Crystal record: Be15Cr6Cu8 (Fm-3m)

The starting structure is that of Be15Ta6Cu8 (Fm-3m), with Ta replaced by Cr.

Method
VASP relaxed the atoms and the lattice in PBE, with PBE PAW potentials (Be, Cr_pv, Cu), a 520 eV cutoff, Gaussian smearing of 0.1 eV and 5×5×5 k-points along the computed cell's own vectors. The spins are collinear and spin–orbit coupling is left out, so no moment has an orbital part. An atom's moment is the part within a sphere round it, so the atoms' moments needn't add up to the cell's.

Computing times, on virtual CPUs of a shared Intel Xeon server
Method | k-points | Work | Runs | Total CPU time
PBE (VASP) | 5×5×5 | 1 cell of 29 atoms, relaxed | 6 | 3.1 h
A total includes any relaxation, mostly from another method's geometry, and further runs for band edges, spin states, other properties or references, whose cells and meshes can differ.

The PBE formation energy is against the pure elements, each relaxed by the same method, and has no fitted corrections. In a test on known compounds, such values lay typically 0.05 eV per atom from measured enthalpies, and over 0.18 in one case of ten. It doesn't show whether the crystal is stable against other compounds.

Results
Property | Method and value
Net spin moment of the 29-atom cell | PBE gives 0.00 μB
Formation energy | PBE gives −0.016 eV/atom
Volume | PBE gives 9.71 Å³ per atom

In PBE the state given has no atom with a moment of 0.1 μB or more, and no gap or one of under 0.1 eV. Its spins started with sizes of 3 μB on Cr. The crystal was first relaxed from a start with parallel spins, and two other patterns of signs were then tried at that geometry. Both ended with much the same moments as the first. An order that wasn't tried may lie lower. The relaxation kept the symmetry of the atoms and their starting spins. Any distortions of under 0.02 Å were then averaged out.

Structure
The crystal is cubic, Fm-3m (No. 225), with a = 10.405 Å. These and the sites are of the conventional cell, and the computed one has 29 atoms.

Element | Site | Position | Spin moment in PBE (μB)
Be | 4a | 0, 0, 0 | 0.00
Be | 24d | 0, 1/4, 1/4 | 0.00
Be | 32f | 0.1698, 0.1698, 0.3302 | 0.00
Cr | 24e | 0, 0, 0.3319 | 0.00
Cu | 32f | 0.1213, 0.1213, 0.1213 | 0.00